Relaxed structures: KNaTl2I4

A uniaxial stress strained KNaTl2I4 along [100]. Positive strain is tensile. Indices refer to the conventional cell of the ordered crystal (P2/m). On the hexagonal axes of the simpler crystal in which Na and K aren't told apart, [100] is of the type <10-10>. The atoms and the rest of the lattice relaxed, so that the only stress is the imposed one.

KNaTl2I4 (P2/m), relaxed in LDA (CP2K):
{"group": "P2/m", "cell": {"a": 8.196, "b": 4.719, "c": 8.257, "beta": 109.2}, "sites": [["I", "2m", 0.2644, 0, 0.7658], ["I", "2n", 0.2565, 0.5, 0.2404], ["K", "1a", 0, 0, 0], ["Na", "1e", 0.5, 0.5, 0], ["Tl", "1f", 0, 0.5, 0.5], ["Tl", "1g", 0.5, 0, 0.5]]}

KNaTl2I4 (P2/m), -3% uniaxial strain along [100], relaxed in r2SCAN (our DFT code):
{"group": "P2/m", "cell": {"a": 8.207, "b": 4.918, "c": 8.683, "beta": 109.35}, "sites": [["I", "2m", 0.2656, 0, 0.767], ["I", "2n", 0.2588, 0.5, 0.2393], ["K", "1a", 0, 0, 0], ["Na", "1e", 0.5, 0.5, 0], ["Tl", "1f", 0, 0.5, 0.5], ["Tl", "1g", 0.5, 0, 0.5]]}

KNaTl2I4 (P2/m), -3% uniaxial strain along [100], relaxed in PBEsol (our DFT code):
{"group": "P2/m", "cell": {"a": 8.079, "b": 4.844, "c": 8.523, "beta": 109.49}, "sites": [["I", "2m", 0.2645, 0, 0.7637], ["I", "2n", 0.2593, 0.5, 0.2427], ["K", "1a", 0, 0, 0], ["Na", "1e", 0.5, 0.5, 0], ["Tl", "1f", 0, 0.5, 0.5], ["Tl", "1g", 0.5, 0, 0.5]]}

KNaTl2I4 (P2/m), -3% uniaxial strain along [100], relaxed in LDA (CP2K):
{"group": "P2/m", "cell": {"a": 7.95, "b": 4.765, "c": 8.39, "beta": 109.55}, "sites": [["I", "2m", 0.2642, 0, 0.7656], ["I", "2n", 0.2571, 0.5, 0.2403], ["K", "1a", 0, 0, 0], ["Na", "1e", 0.5, 0.5, 0], ["Tl", "1f", 0, 0.5, 0.5], ["Tl", "1g", 0.5, 0, 0.5]]}

KNaTl2I4 (P2/m), -1.5% uniaxial strain along [100], relaxed in r2SCAN (our DFT code):
{"group": "P2/m", "cell": {"a": 8.334, "b": 4.894, "c": 8.623, "beta": 109.19}, "sites": [["I", "2m", 0.2658, 0, 0.7671], ["I", "2n", 0.2584, 0.5, 0.2394], ["K", "1a", 0, 0, 0], ["Na", "1e", 0.5, 0.5, 0], ["Tl", "1f", 0, 0.5, 0.5], ["Tl", "1g", 0.5, 0, 0.5]]}

KNaTl2I4 (P2/m), -1.5% uniaxial strain along [100], relaxed in PBEsol (our DFT code):
{"group": "P2/m", "cell": {"a": 8.204, "b": 4.821, "c": 8.459, "beta": 109.31}, "sites": [["I", "2m", 0.2646, 0, 0.7638], ["I", "2n", 0.2589, 0.5, 0.2427], ["K", "1a", 0, 0, 0], ["Na", "1e", 0.5, 0.5, 0], ["Tl", "1f", 0, 0.5, 0.5], ["Tl", "1g", 0.5, 0, 0.5]]}

KNaTl2I4 (P2/m), -1.5% uniaxial strain along [100], relaxed in LDA (CP2K):
{"group": "P2/m", "cell": {"a": 8.072, "b": 4.741, "c": 8.325, "beta": 109.35}, "sites": [["I", "2m", 0.2643, 0, 0.7658], ["I", "2n", 0.2569, 0.5, 0.2403], ["K", "1a", 0, 0, 0], ["Na", "1e", 0.5, 0.5, 0], ["Tl", "1f", 0, 0.5, 0.5], ["Tl", "1g", 0.5, 0, 0.5]]}

KNaTl2I4 (P2/m), +1.5% uniaxial strain along [100], relaxed in r2SCAN (our DFT code):
{"group": "P2/m", "cell": {"a": 8.503, "b": 4.855, "c": 8.588, "beta": 109.06}, "sites": [["I", "2m", 0.2328, 0, 0.7338], ["I", "2n", 0.2397, 0.5, 0.2574], ["K", "1a", 0, 0, 0], ["Na", "1f", 0, 0.5, 0.5], ["Tl", "1e", 0.5, 0.5, 0], ["Tl", "1g", 0.5, 0, 0.5]]}

KNaTl2I4 (P2/m), +1.5% uniaxial strain along [100], relaxed in PBEsol (our DFT code):
{"group": "P2/m", "cell": {"a": 8.332, "b": 4.781, "c": 8.453, "beta": 109.13}, "sites": [["I", "2m", 0.2362, 0, 0.7353], ["I", "2n", 0.2429, 0.5, 0.2582], ["K", "1a", 0, 0, 0], ["Na", "1f", 0, 0.5, 0.5], ["Tl", "1e", 0.5, 0.5, 0], ["Tl", "1g", 0.5, 0, 0.5]]}

KNaTl2I4 (P2/m), +1.5% uniaxial strain along [100], relaxed in LDA (CP2K):
{"group": "P2/m", "cell": {"a": 8.191, "b": 4.701, "c": 8.318, "beta": 109.12}, "sites": [["I", "2m", 0.2342, 0, 0.7355], ["I", "2n", 0.2405, 0.5, 0.2562], ["K", "1a", 0, 0, 0], ["Na", "1f", 0, 0.5, 0.5], ["Tl", "1e", 0.5, 0.5, 0], ["Tl", "1g", 0.5, 0, 0.5]]}

KNaTl2I4 (P2/m), +3% uniaxial strain along [100], relaxed in r2SCAN (our DFT code):
{"group": "P2/m", "cell": {"a": 8.445, "b": 4.839, "c": 8.715, "beta": 109.09}, "sites": [["I", "2m", 0.2328, 0, 0.7336], ["I", "2n", 0.2401, 0.5, 0.2568], ["K", "1a", 0, 0, 0], ["Na", "1f", 0, 0.5, 0.5], ["Tl", "1e", 0.5, 0.5, 0], ["Tl", "1g", 0.5, 0, 0.5]]}

KNaTl2I4 (P2/m), +3% uniaxial strain along [100], relaxed in PBEsol (our DFT code):
{"group": "P2/m", "cell": {"a": 8.268, "b": 4.765, "c": 8.579, "beta": 109.13}, "sites": [["I", "2m", 0.2362, 0, 0.7352], ["I", "2n", 0.2431, 0.5, 0.2577], ["K", "1a", 0, 0, 0], ["Na", "1f", 0, 0.5, 0.5], ["Tl", "1e", 0.5, 0.5, 0], ["Tl", "1g", 0.5, 0, 0.5]]}

KNaTl2I4 (P2/m), +3% uniaxial strain along [100], relaxed in LDA (CP2K):
{"group": "P2/m", "cell": {"a": 8.123, "b": 4.686, "c": 8.441, "beta": 109.09}, "sites": [["I", "2m", 0.2343, 0, 0.7354], ["I", "2n", 0.2407, 0.5, 0.2558], ["K", "1a", 0, 0, 0], ["Na", "1f", 0, 0.5, 0.5], ["Tl", "1e", 0.5, 0.5, 0], ["Tl", "1g", 0.5, 0, 0.5]]}

KNaTl2I4 (P2/m), +3% uniaxial strain along [100], other dimensions held, relaxed in r2SCAN (our DFT code):
{"group": "P2/m", "cell": {"a": 8.59, "b": 4.873, "c": 8.714, "beta": 109.62}, "sites": [["I", "2m", 0.2332, 0, 0.7335], ["I", "2n", 0.2411, 0.5, 0.2565], ["K", "1a", 0, 0, 0], ["Na", "1f", 0, 0.5, 0.5], ["Tl", "1e", 0.5, 0.5, 0], ["Tl", "1g", 0.5, 0, 0.5]]}

KNaTl2I4 (P2/m), +3% uniaxial strain along [100], other dimensions held, relaxed in PBEsol (our DFT code):
{"group": "P2/m", "cell": {"a": 8.424, "b": 4.8, "c": 8.578, "beta": 109.73}, "sites": [["I", "2m", 0.2368, 0, 0.7349], ["I", "2n", 0.2444, 0.5, 0.2571], ["K", "1a", 0, 0, 0], ["Na", "1f", 0, 0.5, 0.5], ["Tl", "1e", 0.5, 0.5, 0], ["Tl", "1g", 0.5, 0, 0.5]]}

KNaTl2I4 (P2/m), +3% uniaxial strain along [100], other dimensions held, relaxed in LDA (CP2K):
{"group": "P2/m", "cell": {"a": 8.284, "b": 4.719, "c": 8.441, "beta": 109.72}, "sites": [["I", "2m", 0.2349, 0, 0.7352], ["I", "2n", 0.242, 0.5, 0.2552], ["K", "1a", 0, 0, 0], ["Na", "1f", 0, 0.5, 0.5], ["Tl", "1e", 0.5, 0.5, 0], ["Tl", "1g", 0.5, 0, 0.5]]}
